Relaxed structures: Hf2RuNi

Films of Hf2RuNi with (110) faces were cut to different thicknesses. Each has the bulk's composition, and bare surfaces. The in-plane lattice was held at the bulk's, and all atoms relaxed.

The (110) surface of Hf2RuNi (P4/mmm), 4.5 Å film, relaxed in PBEsol (Quantum ESPRESSO):
8
Lattice="6.3884 0 0 0 4.4871 0 0 0 15.2366" pbc="T T F"
Hf 1.643 2.244 6.492
Hf 4.746 2.244 6.492
Ru 3.194 0 6.658
Ni 0 0 6.838
Ni 0 2.244 8.399
Ru 3.194 2.244 8.578
Hf 1.643 0 8.745
Hf 4.746 0 8.745

The (110) surface of Hf2RuNi (P4/mmm), 6.7 Å film, relaxed in PBEsol (Quantum ESPRESSO):
12
Lattice="6.3884 0 0 0 4.4871 0 0 0 17.4731" pbc="T T F"
Hf 1.63 2.244 6.462
Hf 4.759 2.244 6.462
Ru 3.194 0 6.643
Ni 0 0 6.731
Hf 1.596 0 8.737
Hf 4.793 0 8.737
Ni 0 2.244 8.737
Ru 3.194 2.244 8.737
Ni 0 0 10.742
Ru 3.194 0 10.83
Hf 1.63 2.244 11.011
Hf 4.759 2.244 11.011

The (110) surface of Hf2RuNi (P4/mmm), 8.9 Å film, relaxed in PBEsol (Quantum ESPRESSO):
16
Lattice="6.3884 0 0 0 4.4871 0 0 0 19.7097" pbc="T T F"
Hf 1.632 2.244 6.414
Hf 4.756 2.244 6.414
Ni 0 0 6.72
Ru 3.194 0 6.666
Ni 0 2.244 8.419
Hf 1.577 0 8.725
Hf 4.811 0 8.725
Ru 3.194 2.244 8.731
Ru 3.194 0 10.979
Hf 1.577 2.244 10.985
Hf 4.811 2.244 10.985
Ni 0 0 11.291
Ni 0 2.244 12.989
Ru 3.194 2.244 13.044
Hf 1.632 0 13.296
Hf 4.756 0 13.296
